Relaxed structures: La3AlO

Shear strain was applied to La3AlO between [110] and [001]. The strain is the decrease of the right angle between them, in hundredths of a radian. Indices refer to the conventional cell of the ordered crystal (Pm-3m). Only the atoms relaxed in the strained cells.

La3AlO (Pm-3m), relaxed in PBEsol+D3(BJ) (Quantum ESPRESSO):
{"group": "Pm-3m", "cell": {"a": 4.91}, "sites": [["Al", "1a", 0, 0, 0], ["La", "3c", 0, 0.5, 0.5], ["O", "1b", 0.5, 0.5, 0.5]]}

La3AlO (Pm-3m), relaxed in r2SCAN-L (VASP):
{"group": "Pm-3m", "cell": {"a": 5.031}, "sites": [["Al", "1a", 0, 0, 0], ["La", "3c", 0, 0.5, 0.5], ["O", "1b", 0.5, 0.5, 0.5]]}

La3AlO (Pm-3m), relaxed in LAK (VASP):
{"group": "Pm-3m", "cell": {"a": 5.114}, "sites": [["Al", "1a", 0, 0, 0], ["La", "3c", 0, 0.5, 0.5], ["O", "1b", 0.5, 0.5, 0.5]]}

La3AlO (Pm-3m), relaxed in HISS (our DFT code):
{"group": "Pm-3m", "cell": {"a": 5.038}, "sites": [["Al", "1a", 0, 0, 0], ["La", "3c", 0, 0.5, 0.5], ["O", "1b", 0.5, 0.5, 0.5]]}

La3AlO (Pm-3m), relaxed in HSE06 (our DFT code):
{"group": "Pm-3m", "cell": {"a": 5.03}, "sites": [["Al", "1a", 0, 0, 0], ["La", "3c", 0, 0.5, 0.5], ["O", "1b", 0.5, 0.5, 0.5]]}

La3AlO (Pm-3m), relaxed in optB88-vdW (CP2K):
{"group": "Pm-3m", "cell": {"a": 5.072}, "sites": [["Al", "1a", 0, 0, 0], ["La", "3c", 0, 0.5, 0.5], ["O", "1b", 0.5, 0.5, 0.5]]}

La3AlO (Pm-3m), +1.12% shear strain between [110] and [001], relaxed in r2SCAN (our DFT code):
{"group": "C2/m", "cell": {"a": 7.126, "b": 7.126, "c": 5.039, "beta": 90.64}, "sites": [["Al", "2a", 0, 0, 0], ["La", "2b", 0, 0.5, 0], ["La", "4f", 0.25, 0.25, 0.5], ["O", "2d", 0, 0.5, 0.5]]}

La3AlO (Pm-3m), +1.12% shear strain between [110] and [001], relaxed in PBEsol (our DFT code):
{"group": "C2/m", "cell": {"a": 7.024, "b": 7.024, "c": 4.967, "beta": 90.64}, "sites": [["Al", "2a", 0, 0, 0], ["La", "2b", 0, 0.5, 0], ["La", "4f", 0.25, 0.25, 0.5], ["O", "2d", 0, 0.5, 0.5]]}

La3AlO (Pm-3m), +1.12% shear strain between [110] and [001], relaxed in PBEsol+D3(BJ) (Quantum ESPRESSO):
{"group": "C2/m", "cell": {"a": 6.945, "b": 6.945, "c": 4.911, "beta": 90.64}, "sites": [["Al", "2a", 0, 0, 0], ["La", "2b", 0, 0.5, 0], ["La", "4f", 0.25, 0.25, 0.5], ["O", "2d", 0, 0.5, 0.5]]}

La3AlO (Pm-3m), +1.12% shear strain between [110] and [001], relaxed in LAK (VASP):
{"group": "C2/m", "cell": {"a": 7.232, "b": 7.232, "c": 5.114, "beta": 90.64}, "sites": [["Al", "2a", 0, 0, 0], ["La", "2b", 0, 0.5, 0], ["La", "4f", 0.25, 0.25, 0.5], ["O", "2d", 0, 0.5, 0.5]]}

La3AlO (Pm-3m), +1.12% shear strain between [110] and [001], relaxed in HISS (our DFT code):
{"group": "C2/m", "cell": {"a": 7.125, "b": 7.125, "c": 5.038, "beta": 90.64}, "sites": [["Al", "2a", 0, 0, 0], ["La", "2b", 0, 0.5, 0], ["La", "4f", 0.25, 0.25, 0.5], ["O", "2d", 0, 0.5, 0.5]]}

La3AlO (Pm-3m), +1.12% shear strain between [110] and [001], relaxed in HSE06 (our DFT code):
{"group": "C2/m", "cell": {"a": 7.114, "b": 7.114, "c": 5.03, "beta": 90.64}, "sites": [["Al", "2a", 0, 0, 0], ["La", "2b", 0, 0.5, 0], ["La", "4f", 0.25, 0.25, 0.5], ["O", "2d", 0, 0.5, 0.5]]}

La3AlO (Pm-3m), +1.12% shear strain between [110] and [001], relaxed in optB88-vdW (CP2K):
{"group": "C2/m", "cell": {"a": 7.173, "b": 7.173, "c": 5.072, "beta": 90.64}, "sites": [["Al", "2a", 0, 0, 0], ["La", "2b", 0, 0.5, 0], ["La", "4f", 0.25, 0.25, 0.5], ["O", "2d", 0, 0.5, 0.5]]}

La3AlO (Pm-3m), +2.25% shear strain between [110] and [001], relaxed in r2SCAN (our DFT code):
{"group": "C2/m", "cell": {"a": 7.126, "b": 7.126, "c": 5.039, "beta": 91.29}, "sites": [["Al", "2a", 0, 0, 0], ["La", "2b", 0, 0.5, 0], ["La", "4f", 0.25, 0.25, 0.5], ["O", "2d", 0, 0.5, 0.5]]}

La3AlO (Pm-3m), +2.25% shear strain between [110] and [001], relaxed in PBEsol (our DFT code):
{"group": "C2/m", "cell": {"a": 7.025, "b": 7.024, "c": 4.967, "beta": 91.29}, "sites": [["Al", "2a", 0, 0, 0], ["La", "2b", 0, 0.5, 0], ["La", "4f", 0.25, 0.25, 0.5], ["O", "2d", 0, 0.5, 0.5]]}

La3AlO (Pm-3m), +2.25% shear strain between [110] and [001], relaxed in PBEsol+D3(BJ) (Quantum ESPRESSO):
{"group": "C2/m", "cell": {"a": 6.945, "b": 6.945, "c": 4.911, "beta": 91.29}, "sites": [["Al", "2a", 0, 0, 0], ["La", "2b", 0, 0.5, 0], ["La", "4f", 0.25, 0.25, 0.5], ["O", "2d", 0, 0.5, 0.5]]}

La3AlO (Pm-3m), +2.25% shear strain between [110] and [001], relaxed in HISS (our DFT code):
{"group": "C2/m", "cell": {"a": 7.126, "b": 7.125, "c": 5.039, "beta": 91.29}, "sites": [["Al", "2a", 0, 0, 0], ["La", "2b", 0, 0.5, 0], ["La", "4f", 0.25, 0.25, 0.5], ["O", "2d", 0, 0.5, 0.5]]}

La3AlO (Pm-3m), +2.25% shear strain between [110] and [001], relaxed in HSE06 (our DFT code):
{"group": "C2/m", "cell": {"a": 7.114, "b": 7.114, "c": 5.03, "beta": 91.29}, "sites": [["Al", "2a", 0, 0, 0], ["La", "2b", 0, 0.5, 0], ["La", "4f", 0.25, 0.25, 0.5], ["O", "2d", 0, 0.5, 0.5]]}

La3AlO (Pm-3m), +2.25% shear strain between [110] and [001], relaxed in optB88-vdW (CP2K):
{"group": "C2/m", "cell": {"a": 7.173, "b": 7.173, "c": 5.072, "beta": 91.29}, "sites": [["Al", "2a", 0, 0, 0], ["La", "2b", 0, 0.5, 0], ["La", "4f", 0.25, 0.25, 0.5], ["O", "2d", 0, 0.5, 0.5]]}

La3AlO (Pm-3m), +3.38% shear strain between [110] and [001], relaxed in r2SCAN (our DFT code):
{"group": "C2/m", "cell": {"a": 7.127, "b": 7.126, "c": 5.04, "beta": 91.94}, "sites": [["Al", "2a", 0, 0, 0], ["La", "2b", 0, 0.5, 0], ["La", "4f", 0.25, 0.25, 0.5], ["O", "2d", 0, 0.5, 0.5]]}

La3AlO (Pm-3m), +3.38% shear strain between [110] and [001], relaxed in PBEsol (our DFT code):
{"group": "C2/m", "cell": {"a": 7.025, "b": 7.024, "c": 4.968, "beta": 91.94}, "sites": [["Al", "2a", 0, 0, 0], ["La", "2b", 0, 0.5, 0], ["La", "4f", 0.25, 0.25, 0.5], ["O", "2d", 0, 0.5, 0.5]]}

La3AlO (Pm-3m), +3.38% shear strain between [110] and [001], relaxed in PBEsol+D3(BJ) (Quantum ESPRESSO):
{"group": "C2/m", "cell": {"a": 6.946, "b": 6.945, "c": 4.911, "beta": 91.94}, "sites": [["Al", "2a", 0, 0, 0], ["La", "2b", 0, 0.5, 0], ["La", "4f", 0.25, 0.25, 0.5], ["O", "2d", 0, 0.5, 0.5]]}

La3AlO (Pm-3m), +3.38% shear strain between [110] and [001], relaxed in r2SCAN-L (VASP):
{"group": "C2/m", "cell": {"a": 7.116, "b": 7.115, "c": 5.032, "beta": 91.94}, "sites": [["Al", "2a", 0, 0, 0], ["La", "2b", 0, 0.5, 0], ["La", "4f", 0.25, 0.25, 0.5], ["O", "2d", 0, 0.5, 0.5]]}

La3AlO (Pm-3m), +3.38% shear strain between [110] and [001], relaxed in LAK (VASP):
{"group": "C2/m", "cell": {"a": 7.233, "b": 7.232, "c": 5.115, "beta": 91.94}, "sites": [["Al", "2a", 0, 0, 0], ["La", "2b", 0, 0.5, 0], ["La", "4f", 0.25, 0.25, 0.5], ["O", "2d", 0, 0.5, 0.5]]}

La3AlO (Pm-3m), +3.38% shear strain between [110] and [001], relaxed in HISS (our DFT code):
{"group": "C2/m", "cell": {"a": 7.126, "b": 7.125, "c": 5.039, "beta": 91.94}, "sites": [["Al", "2a", 0, 0, 0], ["La", "2b", 0, 0.5, 0], ["La", "4f", 0.25, 0.25, 0.5], ["O", "2d", 0, 0.5, 0.5]]}

La3AlO (Pm-3m), +3.38% shear strain between [110] and [001], relaxed in HSE06 (our DFT code):
{"group": "C2/m", "cell": {"a": 7.115, "b": 7.114, "c": 5.031, "beta": 91.94}, "sites": [["Al", "2a", 0, 0, 0], ["La", "2b", 0, 0.5, 0], ["La", "4f", 0.25, 0.25, 0.5], ["O", "2d", 0, 0.5, 0.5]]}

La3AlO (Pm-3m), +3.38% shear strain between [110] and [001], relaxed in optB88-vdW (CP2K):
{"group": "C2/m", "cell": {"a": 7.174, "b": 7.173, "c": 5.073, "beta": 91.94}, "sites": [["Al", "2a", 0, 0, 0], ["La", "2b", 0, 0.5, 0], ["La", "4f", 0.25, 0.25, 0.5], ["O", "2d", 0, 0.5, 0.5]]}
